Relaxed structures: PtPdNi2Ge4

In PtPdNi2Ge4, one Pt atom in 4 was replaced by Zn or Ga. All runs used one cell of 32 atoms, in which the atoms and the lattice relaxed.

PtPdNi2Ge4 (Pm), relaxed in r2SCAN:
{"group": "Pm", "cell": {"a": 5.576, "b": 3.516, "c": 6.031, "beta": 90.1}, "sites": [["Ge", "1a", 0.1904, 0, 0.3966], ["Ge", "1a", 0.6907, 0, 0.1042], ["Ge", "1b", 0.3122, 0.5, 0.9368], ["Ge", "1b", 0.8165, 0.5, 0.5639], ["Ni", "1b", 0.4963, 0.5, 0.3014], ["Ni", "1b", 0.9948, 0.5, 0.1981], ["Pd", "1a", 0.4998, 0, 0.6842], ["Pt", "1a", 0.9993, 0, 0.8149]]}

PtPdNi2Ge4 (Pm), relaxed in PBEsol:
{"group": "Pm", "cell": {"a": 5.56, "b": 3.503, "c": 5.976, "beta": 90.08}, "sites": [["Ge", "1a", 0.1891, 0, 0.3947], ["Ge", "1a", 0.6889, 0, 0.1066], ["Ge", "1b", 0.3153, 0.5, 0.9355], ["Ge", "1b", 0.8176, 0.5, 0.5645], ["Ni", "1b", 0.4934, 0.5, 0.3052], ["Ni", "1b", 0.9927, 0.5, 0.1944], ["Pd", "1a", 0.5019, 0, 0.6822], ["Pt", "1a", 0.0012, 0, 0.817]]}

PtPdNi2Ge4 (Pm), relaxed in r2SCAN+SOC:
{"group": "Pm", "cell": {"a": 5.568, "b": 3.521, "c": 6.03, "beta": 90.12}, "sites": [["Ge", "1a", 0.1903, 0, 0.3967], ["Ge", "1a", 0.6908, 0, 0.1041], ["Ge", "1b", 0.3119, 0.5, 0.9364], ["Ge", "1b", 0.8167, 0.5, 0.5643], ["Ni", "1b", 0.4963, 0.5, 0.3012], ["Ni", "1b", 0.9948, 0.5, 0.198], ["Pd", "1a", 0.4999, 0, 0.6844], ["Pt", "1a", 0.9994, 0, 0.8148]]}

PtPdNi2Ge4 (Pm), relaxed in HSE06:
{"group": "Pm", "cell": {"a": 5.617, "b": 3.471, "c": 6.012, "beta": 90.06}, "sites": [["Ge", "1a", 0.1902, 0, 0.3972], ["Ge", "1a", 0.6909, 0, 0.1044], ["Ge", "1b", 0.3127, 0.5, 0.9376], ["Ge", "1b", 0.8165, 0.5, 0.5626], ["Ni", "1b", 0.4954, 0.5, 0.3021], ["Ni", "1b", 0.9944, 0.5, 0.1968], ["Pd", "1a", 0.5002, 0, 0.6828], ["Pt", "1a", 0.9996, 0, 0.8165]]}

PtPdNi2Ge4 (Pm), relaxed in HSE12s:
{"group": "Pm", "cell": {"a": 5.614, "b": 3.453, "c": 6.008, "beta": 90.05}, "sites": [["Ge", "1a", 0.1904, 0, 0.3978], ["Ge", "1a", 0.6912, 0, 0.1038], ["Ge", "1b", 0.3123, 0.5, 0.9386], ["Ge", "1b", 0.8163, 0.5, 0.5617], ["Ni", "1b", 0.4955, 0.5, 0.3009], ["Ni", "1b", 0.9948, 0.5, 0.1978], ["Pd", "1a", 0.5002, 0, 0.6832], ["Pt", "1a", 0.9995, 0, 0.8161]]}

Zn substituting for Pt in PtPdNi2Ge4 (Pm), 1 in 4, relaxed in r2SCAN:
32
Lattice="-5.5354 0 -6.0629 5.53 0 -6.0578 5.5327 -7.0792 0.0026" pbc="T T T"
Ni 2.727 -5.311 -10.293
Ni 2.733 -1.776 -10.283
Ge 1.068 0 -9.783
Ge 1.035 -3.545 -9.722
Ge 4.514 -5.299 -8.752
Ge -1.019 -1.78 -8.755
Ge 4.498 -1.777 -8.681
Pd 2.756 -3.555 -7.985
Pd -2.698 0 -7.93
Pd 2.674 0 -7.918
Pt 5.521 -3.578 -7.192
Pt -0.012 -3.501 -7.195
Zn 0.033 0 -7.159
Ge 1.727 -5.307 -6.454
Ge 7.289 -5.249 -6.417
Ge 1.756 -1.831 -6.42
Ge -1.703 -3.532 -5.418
Ge 3.83 -3.547 -5.415
Ge -1.725 0 -5.392
Ge 3.813 0 -5.438
Ni -0.032 -5.305 -4.889
Ni 5.5 -1.775 -4.886
Ni 5.501 -5.333 -4.843
Ni -0.032 -1.746 -4.846
Ni 2.736 -5.303 -4.222
Ni 2.73 -1.769 -4.232
Ge 1.038 -3.534 -3.662
Ge 1.066 0 -3.631
Ge 4.501 -5.302 -2.62
Pd 2.759 -3.524 -1.925
Pt -0.008 0 -1.149
Ge 1.73 -1.772 -0.394

Zn substituting for Pt in PtPdNi2Ge4 (Pm), 1 in 4, relaxed in PBEsol:
32
Lattice="-5.5262 0 -5.9918 5.5198 0 -5.9859 5.523 -7.0568 0.0029" pbc="T T T"
Ni 2.707 -5.298 -10.146
Ni 2.711 -1.774 -10.136
Ge 1.052 0 -9.678
Ge 1.022 -3.537 -9.624
Ge 4.519 -5.295 -8.635
Ge -1.004 -1.762 -8.638
Ge 4.497 -1.771 -8.573
Pd 2.763 -3.55 -7.906
Pd -2.693 0 -7.858
Pd 2.69 0 -7.85
Pt 5.519 -3.568 -7.094
Pt -0.004 -3.489 -7.097
Zn 0.048 0 -7.032
Ge 1.74 -5.288 -6.387
Ge 7.299 -5.233 -6.356
Ge 1.776 -1.824 -6.359
Ge 3.792 0 -5.359
Ge -1.71 -3.521 -5.335
Ge 3.813 -3.536 -5.332
Ge -1.748 0 -5.316
Ni -0.045 -5.288 -4.854
Ni 5.478 -1.769 -4.851
Ni 5.481 -5.325 -4.819
Ni -0.042 -1.732 -4.822
Ni 2.711 -1.759 -4.157
Ni 2.714 -5.282 -4.147
Ge 1.025 -3.52 -3.635
Ge 1.049 0 -3.599
Ge 4.501 -5.285 -2.585
Pd 2.766 -3.507 -1.917
Pt 0.003 0 -1.117
Ge 1.743 -1.768 -0.398

Zn substituting for Pt in PtPdNi2Ge4 (Pm), 1 in 4, relaxed in r2SCAN+SOC:
32
Lattice="-5.5276 0 -6.059 5.5233 0 -6.0549 5.5254 -7.0891 0.002" pbc="T T T"
Ni 2.724 -5.318 -10.289
Ni 2.731 -1.779 -10.278
Ge 1.069 0 -9.779
Ge 1.034 -3.55 -9.716
Ge 4.508 -5.306 -8.746
Ge -1.017 -1.783 -8.748
Ge 4.494 -1.78 -8.672
Pd 2.753 -3.56 -7.98
Pd -2.694 0 -7.925
Pd 2.672 0 -7.914
Pt 5.515 -3.586 -7.189
Pt -0.011 -3.503 -7.191
Zn 0.033 0 -7.156
Ge 1.723 -5.314 -6.453
Ge 7.279 -5.256 -6.417
Ge 1.754 -1.833 -6.419
Ge 3.826 -3.552 -5.413
Ge -1.7 -3.537 -5.415
Ge -1.722 0 -5.387
Ge 3.81 0 -5.434
Ni -0.032 -5.311 -4.887
Ni 5.493 -1.778 -4.885
Ni 5.493 -5.34 -4.841
Ni -0.032 -1.749 -4.843
Ni 2.733 -5.31 -4.221
Ni 2.726 -1.771 -4.232
Ge 1.036 -3.539 -3.659
Ge 1.064 0 -3.63
Ge 4.497 -5.309 -2.615
Pd 2.755 -3.529 -1.923
Pt -0.007 0 -1.148
Ge 1.725 -1.775 -0.396

Zn substituting for Pt in PtPdNi2Ge4 (Pm), 1 in 4, relaxed in HSE06:
32
Lattice="-5.5866 0 -6.0338 5.5785 0 -6.0264 5.5826 -6.9924 0.0037" pbc="T T T"
Ni 2.752 -5.25 -10.233
Ni 2.739 -1.763 -10.215
Ge 1.035 -3.518 -9.673
Ge 1.066 0 -9.736
Ge 4.557 -5.241 -8.72
Ge -1.025 -1.752 -8.723
Ge 4.539 -1.763 -8.641
Pd 2.781 -3.523 -7.956
Pd -2.731 0 -7.899
Pd 2.711 0 -7.897
Pt 5.571 -3.557 -7.144
Pt -0.011 -3.435 -7.148
Zn 0.038 0 -7.08
Ge 1.739 -5.238 -6.42
Ge 7.382 -5.178 -6.382
Ge 1.799 -1.814 -6.386
Ge -1.714 -3.482 -5.383
Ge 3.868 -3.511 -5.38
Ge -1.787 0 -5.359
Ge 3.85 0 -5.412
Ni -0.032 -5.23 -4.879
Ni 5.551 -1.762 -4.875
Ni 5.547 -5.294 -4.838
Ni -0.035 -1.698 -4.842
Ni 2.743 -5.23 -4.185
Ni 2.756 -1.742 -4.203
Ge 1.039 -3.474 -3.643
Ge 1.073 0 -3.603
Ge 4.543 -5.229 -2.611
Pd 2.785 -3.47 -1.926
Pt -0.007 0 -1.135
Ge 1.743 -1.754 -0.389

Zn substituting for Pt in PtPdNi2Ge4 (Pm), 1 in 4, relaxed in HSE12s:
32
Lattice="-5.5931 0 -6.0411 5.5845 0 -6.0332 5.5888 -6.941 0.0039" pbc="T T T"
Ni 2.757 -5.208 -10.254
Ni 2.74 -1.753 -10.234
Ge 1.037 -3.496 -9.678
Ge 1.069 0 -9.745
Ge 4.558 -5.2 -8.741
Ge 4.54 -1.75 -8.658
Ge -1.031 -1.741 -8.745
Pd 2.784 -3.498 -7.963
Pd -2.734 0 -7.902
Pd 2.711 0 -7.902
Pt 5.577 -3.534 -7.156
Pt -0.012 -3.407 -7.16
Zn 0.034 0 -7.091
Ge 1.734 -5.201 -6.42
Ge 7.391 -5.136 -6.382
Ge 1.802 -1.805 -6.385
Ge -1.71 -3.453 -5.396
Ge 3.879 -3.488 -5.392
Ge -1.791 0 -5.365
Ge 3.857 0 -5.423
Ni -0.031 -5.189 -4.877
Ni 5.558 -1.752 -4.873
Ni 5.555 -5.26 -4.836
Ni -0.033 -1.681 -4.84
Ni 2.744 -5.188 -4.197
Ni 2.761 -1.733 -4.217
Ge 1.042 -3.445 -3.641
Ge 1.082 0 -3.6
Ge 4.544 -5.191 -2.621
Pd 2.788 -3.443 -1.926
Pt -0.01 0 -1.14
Ge 1.738 -1.74 -0.383

Ga substituting for Pt in PtPdNi2Ge4 (Pm), 1 in 4, relaxed in r2SCAN:
32
Lattice="-5.4798 0 -6.0895 5.4776 0 -6.0875 5.4787 -7.1754 0.001" pbc="T T T"
Ni 2.726 -1.816 -10.356
Ni 2.689 -5.388 -10.345
Ge 1.129 0 -9.912
Ge 1.033 -3.574 -9.769
Ge 4.478 -5.328 -8.795
Ge -1.001 -1.847 -8.796
Ge 4.435 -1.787 -8.702
Pd 2.732 -3.61 -8.017
Pd -2.684 0 -7.964
Pd 2.619 0 -7.929
Ga 0.019 0 -7.295
Pt -0.007 -3.608 -7.231
Pt 5.471 -3.567 -7.23
Ge 1.722 -5.393 -6.497
Ge 7.194 -5.285 -6.441
Ge 1.715 -1.89 -6.442
Ge -1.671 -3.6 -5.432
Ge 3.808 -3.575 -5.431
Ge -1.647 0 -5.385
Ge 3.762 0 -5.446
Ni -0.026 -5.394 -4.904
Ni 5.452 -1.781 -4.903
Ni 5.44 -5.366 -4.822
Ni -0.039 -1.81 -4.823
Ni 2.727 -5.359 -4.268
Ni 2.69 -1.788 -4.256
Ge 1.034 -3.601 -3.681
Ge 1.039 0 -3.652
Ge 4.436 -5.389 -2.613
Pd 2.733 -3.565 -1.929
Pt -0.023 0 -1.148
Ge 1.723 -1.782 -0.408

Ga substituting for Pt in PtPdNi2Ge4 (Pm), 1 in 4, relaxed in PBEsol:
32
Lattice="-5.4866 0 -5.9921 5.4849 0 -5.9905 5.4857 -7.1478 0.0008" pbc="T T T"
Ni 2.684 -5.373 -10.151
Ni 2.703 -1.817 -10.149
Ge 1.086 0 -9.745
Ge 1.015 -3.579 -9.637
Ge 4.5 -5.337 -8.638
Ge -0.986 -1.811 -8.639
Ge 4.459 -1.785 -8.564
Pd 2.749 -3.609 -7.914
Pd -2.679 0 -7.86
Pd 2.657 0 -7.844
Pt 0.001 -3.574 -7.104
Pt 5.487 -3.574 -7.103
Ga 0.05 0 -7.058
Ge 1.737 -5.366 -6.401
Ge 7.254 -5.263 -6.362
Ge 1.769 -1.885 -6.362
Ge 3.757 0 -5.35
Ge -1.685 -3.578 -5.323
Ge 3.8 -3.57 -5.322
Ge -1.734 0 -5.275
Ni -0.043 -5.367 -4.852
Ni 5.443 -1.781 -4.851
Ni 5.442 -5.378 -4.809
Ni -0.043 -1.77 -4.81
Ni 2.704 -5.331 -4.158
Ni 2.685 -1.774 -4.159
Ge 1.016 -3.569 -3.646
Ge 1.03 0 -3.606
Ge 4.46 -5.363 -2.573
Pd 2.75 -3.539 -1.923
Pt -0.005 0 -1.112
Ge 1.738 -1.782 -0.41

Ga substituting for Pt in PtPdNi2Ge4 (Pm), 1 in 4, relaxed in r2SCAN+SOC:
32
Lattice="-5.471 0 -6.0859 5.4693 0 -6.0842 5.4701 -7.1874 0.0008" pbc="T T T"
Ni 2.724 -1.817 -10.352
Ni 2.685 -5.395 -10.34
Ge 1.129 0 -9.913
Ge 1.031 -3.578 -9.764
Ge 4.472 -5.335 -8.789
Ge -0.998 -1.852 -8.79
Ge 4.43 -1.79 -8.691
Pd 2.728 -3.615 -8.011
Pd -2.682 0 -7.959
Pd 2.614 0 -7.924
Ga 0.019 0 -7.301
Pt -0.007 -3.613 -7.225
Pt 5.463 -3.575 -7.224
Ge 1.719 -5.402 -6.495
Ge 7.18 -5.294 -6.438
Ge 1.71 -1.893 -6.439
Ge -1.669 -3.605 -5.428
Ge 3.802 -3.583 -5.427
Ge -1.635 0 -5.382
Ge 3.754 0 -5.442
Ni -0.028 -5.404 -4.905
Ni 5.443 -1.783 -4.904
Ni 5.432 -5.372 -4.816
Ni -0.038 -1.815 -4.817
Ni 2.725 -5.37 -4.267
Ni 2.685 -1.792 -4.255
Ge 1.032 -3.61 -3.679
Ge 1.036 0 -3.65
Ge 4.431 -5.398 -2.606
Pd 2.729 -3.572 -1.926
Pt -0.022 0 -1.145
Ge 1.719 -1.786 -0.41

Ga substituting for Pt in PtPdNi2Ge4 (Pm), 1 in 4, relaxed in HSE06:
32
Lattice="-5.5419 0 -6.0323 5.5351 0 -6.0262 5.5385 -7.096 0.0031" pbc="T T T"
Ni 2.715 -5.338 -10.229
Ni 2.735 -1.803 -10.229
Ge 1.109 0 -9.81
Ge 1.029 -3.554 -9.68
Ge 4.534 -5.281 -8.709
Ge -1.005 -1.815 -8.712
Ge 4.489 -1.772 -8.625
Pd 2.762 -3.582 -7.955
Pd -2.716 0 -7.903
Pd 2.661 0 -7.882
Pt -0.008 -3.554 -7.149
Pt 5.531 -3.542 -7.146
Ga 0.031 0 -7.137
Ge 1.74 -5.333 -6.431
Ge 7.305 -5.219 -6.381
Ge 1.766 -1.877 -6.384
Ge -1.69 -3.558 -5.365
Ge 3.849 -3.538 -5.362
Ge 3.801 0 -5.397
Ge -1.734 0 -5.32
Ni -0.029 -5.328 -4.87
Ni 5.509 -1.768 -4.867
Ni 5.496 -5.334 -4.818
Ni -0.042 -1.762 -4.821
Ni 2.739 -5.293 -4.199
Ni 2.719 -1.758 -4.2
Ge 1.032 -3.542 -3.651
Ge 1.043 0 -3.615
Ge 4.492 -5.324 -2.596
Pd 2.765 -3.514 -1.925
Pt -0.018 0 -1.128
Ge 1.743 -1.763 -0.402

Ga substituting for Pt in PtPdNi2Ge4 (Pm), 1 in 4, relaxed in HSE12s:
32
Lattice="-5.5437 0 -6.0407 5.5345 0 -6.0324 5.5391 -7.0508 0.0042" pbc="T T T"
Ni 2.714 -5.3 -10.251
Ni 2.734 -1.791 -10.251
Ge 1.11 0 -9.821
Ge 1.032 -3.531 -9.686
Ge 4.527 -5.241 -8.73
Ge -1.012 -1.809 -8.734
Ge 4.483 -1.758 -8.641
Pd 2.759 -3.556 -7.959
Pd -2.715 0 -7.905
Pd 2.654 0 -7.884
Pt -0.009 -3.533 -7.163
Pt 5.53 -3.518 -7.159
Ga 0.025 0 -7.162
Ge 1.733 -5.301 -6.432
Ge 7.298 -5.183 -6.378
Ge 1.758 -1.868 -6.382
Ge -1.683 -3.535 -5.376
Ge 3.856 -3.515 -5.372
Ge 3.803 0 -5.406
Ge -1.724 0 -5.329
Ni -0.029 -5.293 -4.867
Ni 5.511 -1.758 -4.863
Ni 5.496 -5.299 -4.808
Ni -0.044 -1.752 -4.812
Ni 2.738 -5.26 -4.214
Ni 2.719 -1.751 -4.214
Ge 1.037 -3.52 -3.65
Ge 1.051 0 -3.612
Ge 4.487 -5.293 -2.605
Pd 2.764 -3.495 -1.923
Pt -0.02 0 -1.133
Ge 1.738 -1.75 -0.396
